Relaxed structures: GaTaC2

Films of GaTaC2 with (11-20) faces were cut to different thicknesses. Each has the bulk's composition, and bare surfaces. Indices refer to the conventional cell of the ordered crystal (R3m). On the cubic axes of the simpler crystal in which Ta and Ga aren't told apart, (11-20) is of the type {110}. The in-plane lattice was held at the bulk's, and all atoms relaxed.

The (11-20) surface of GaTaC2 (R3m), 3.4 Å film, relaxed in PBE (GPAW):
8
Lattice="5.765 0.0001 0 -2.0537 5.5947 0 0 0 14.7204" pbc="T T F"
Ta 4.828 0.67 6.422
C 0.951 5.569 6.458
C 4.736 2.652 6.724
Ga 0.717 3.697 7.06
Ga 1.744 0.9 7.66
C 3.709 5.449 7.997
C 1.978 2.772 8.263
Ta 3.802 3.468 8.298

The (11-20) surface of GaTaC2 (R3m), 5.2 Å film, relaxed in PBE (GPAW):
12
Lattice="5.765 0.0001 0 -2.0537 5.5947 0 0 0 16.4408" pbc="T T F"
C 3.021 0.037 6.542
Ta 4.853 0.675 6.467
C 4.692 2.682 6.541
Ga 0.714 3.646 6.788
Ga 1.973 0.728 8.22
C 1.872 2.755 8.22
Ta 3.737 3.45 8.22
C 3.666 5.561 8.22
Ga 0.714 3.646 9.653
C 3.021 0.037 9.899
C 4.692 2.682 9.9
Ta 4.853 0.675 9.974

The (11-20) surface of GaTaC2 (R3m), 6.9 Å film, relaxed in PBE (GPAW):
16
Lattice="5.765 0.0001 0 -2.0537 5.5947 0 0 0 18.1613" pbc="T T F"
Ta 4.855 0.693 6.419
C 3.035 0.027 6.507
C 4.692 2.686 6.642
Ga 0.716 3.665 6.911
Ga 1.962 0.73 8.13
C 3.66 5.553 8.129
C 1.867 2.766 8.284
Ta 3.733 3.463 8.276
Ta 4.76 0.666 9.885
C 0.84 5.563 9.877
C 4.687 2.756 10.032
Ga 0.935 3.527 10.031
Ga 1.743 0.867 11.25
C 3.665 5.483 11.519
C 2.008 2.824 11.654
Ta 3.829 3.49 11.742

The (11-20) surface of GaTaC2 (R3m), 8.6 Å film, relaxed in PBE (GPAW):
20
Lattice="5.765 0.0001 0 -2.0537 5.5947 0 0 0 19.8817" pbc="T T F"
Ta 4.855 0.688 6.459
C 3.031 0.046 6.551
C 4.707 2.692 6.576
Ga 0.721 3.669 6.869
Ga 1.965 0.723 8.214
C 1.871 2.761 8.234
Ta 3.729 3.467 8.208
C 3.656 5.563 8.199
Ta 4.761 0.675 9.941
C 4.677 2.766 9.941
Ga 0.93 3.504 9.941
C 0.835 5.587 9.941
C 1.871 2.761 11.647
Ga 1.965 0.723 11.668
Ta 3.729 3.467 11.674
C 3.656 5.563 11.683
Ga 0.721 3.669 13.013
C 3.031 0.046 13.33
C 4.707 2.692 13.305
Ta 4.855 0.688 13.423
